Crystal record: LaFeGe (P4/nmm)

LaFeGe was built from LaRuGe (P4/nmm) by replacing Ru by Fe.

Our DFT code relaxed the cell in r2SCAN, with our DFT code's soft PAW datasets, plane waves to 500 eV, Gaussian smearing of 0.1 eV. A copy was also relaxed with the hybrid HSE06 (our DFT code), PBEsol (our DFT code) and the machine-learned potential MACE-MPA-0.

Computing times, on virtual CPUs of a shared AMD EPYC server
Method | k-points | One run
r2SCAN (our DFT code) | 9×9×6 | 41 s on 1 CPU
r2SCAN (VASP) | 9×9×6 | not given
PBEsol (our DFT code) | 9×9×6 | 29 s on 1 CPU
v2-sregTM (VASP) | 9×9×6 | not given
r2SCAN+rVV10 (our DFT code) | 9×9×6 | 30 s on 1 CPU
HSE06 (our DFT code) | 9×9×6 | 70 s on 8 CPUs
MACE-MPA-0 | n/a | under 1 s on 1 CPU
PBEsol+DMFT (w2dynamics) | 8×8×6 | not given
One run is the wall time to compute the 6-atom cell from scratch, at fixed geometry with those k-points, plus any analysis of its bands, orbitals and charges, which differs between methods. DMFT's k-points and times are for primitive cells, which can have fewer atoms, and one run covers its bands and all the iterations of its loop.

The properties listed below are for a state with no moment on Fe. HSE06 tends to make a metal's bands too wide and its moments too large, so a GGA is often nearer to measurement. The density of states is a broadened average over interpolated bands, and can be 20% or more from the value at the Fermi level itself.

The crystal is tetragonal (P4/nmm). Its primitive cell in POSCAR format:
LaFeGe
1.0
4.1937 0 0
0 4.1937 0
0 0 7.0374
Ge Fe La
2 2 2
Direct
0.5 0 0.8314
0 0.5 0.1686
0 0 0
0.5 0.5 0
0.5 0 0.3028
0 0.5 0.6972

At 0 K, PBEsol finds no imaginary vibration at the zone centre.

Property | r2SCAN | HSE06 | PBEsol | MACE-MPA-0
Formation energy (eV/atom) | −0.339 | −0.098 | −0.538 | −0.476
Volume per atom (Å³) | 20.63 | 20.69 | 19.82 | 20.72
Bulk modulus (GPa) | 64 | 58 | 73 | 49
Density of states within 0.4 eV of E_F (states/eV per atom) | 0.83 | 0.63 | 0.94 | n/a
Shear modulus (GPa) | 35 | 34 | 37 | 28
Debye temperature from elasticity (K) | 267 | 262 | 271 | 239

It has no band gap in r2SCAN, and the states at the Fermi level are mainly Fe d and La d. It has none in HSE06 either. Dynamical mean-field theory (PBEsol+DMFT in w2dynamics; U = 6.6 eV and J = 0.82 eV on Fe d; no 4f states) describes the paramagnet at 600 K. Such results depend on U and J. The paramagnet is a Fermi liquid. It has a mass enhancement of 1.4 and no large unscreened d moment.